Crystal record: HfAl12 (Fm-3m)

HfAl12 was built from HfB12 (Fm-3m) by replacing B by Al.

Method
We optimised the atoms and lattice with plane-wave r2SCAN in VASP, keeping the symmetry. We then ran the hybrid HSE06 (VASP) and WC+SOC (GPAW) on the result. For comparison we relaxed it with PBEsol (VASP).

Computing times, on virtual CPUs of a shared Intel Xeon server
Method | k-points | One run
r2SCAN (VASP) | 6×6×6 | not given
PBEsol (VASP) | 6×6×6 | not given
WC+SOC (GPAW) | 6×6×6 | 4.4 min on 2 CPUs
HSE06 (VASP) | 6×6×6 | not given
One run is the wall time to compute the 13-atom cell from scratch, at fixed geometry with those k-points, plus any analysis of its bands, orbitals and charges, which differs between methods. HSE06 (VASP) takes its exact exchange from every second k-point along each axis.

A machine-learned potential finds that this structure, once disturbed, distorts and gains at least 618 meV per atom. Optical values are for the mean permittivity over polarisations, from direct transitions, broadened by 0.1 eV or more, and lack excitons, local fields and phonons. They have a k-mesh of their own (8×8×8), which can leave them a few per cent off. Free electrons have Gaussian fillings of 0.2 eV here, and an assumed damping of 0.1 eV. In tests on known metals, the reflectance of orange or red light was typically 5 points off, but up to 30 in coloured ones such as copper and gold. In tests on known crystals, the index and extinction at 193 nm were typically 0.1 off, and at times 0.6. HSE06 tends to make a metal's bands too wide and its moments too large, so a GGA is often nearer to measurement. The density of states is a broadened average over interpolated bands, and can be 20% or more from the value at the Fermi level itself.

Properties
Property | r2SCAN | HSE06 | PBEsol | WC+SOC
Formation energy (eV/atom) | 0.656 | n/a | 0.691 | n/a
Volume per atom (Å³) | 24.35 | n/a | 24.30 | n/a
Reflectance at 589 nm (%) | 66.1 | n/a | 65.3 | n/a
Refractive index at 589 nm | 3.58 | n/a | 3.21 | n/a
Extinction coefficient at 193 nm | 1.92 | n/a | 1.83 | n/a
Density of states within 0.4 eV of E_F (states/eV per atom) | 0.38 | 0.32 | 0.42 | 0.43

It has no band gap in r2SCAN, and the states at the Fermi level are mainly Hf d. It has none in HSE06 either.

Stability
At 0 K, the machine-learned potential PET-OMAD-S finds it unstable against strain. In r2SCAN it is unstable against its elements.

Structure
data_HfAl12
_symmetry_space_group_name_H-M 'Fm-3m'
_symmetry_Int_Tables_number 225
_cell_length_a 10.818
_cell_length_b 10.818
_cell_length_c 10.818
_cell_angle_alpha 90
_cell_angle_beta 90
_cell_angle_gamma 90
loop_
_atom_site_label
_atom_site_fract_x
_atom_site_fract_y
_atom_site_fract_z
Al1 0 0.1698 0.3302
Hf1 0 0 0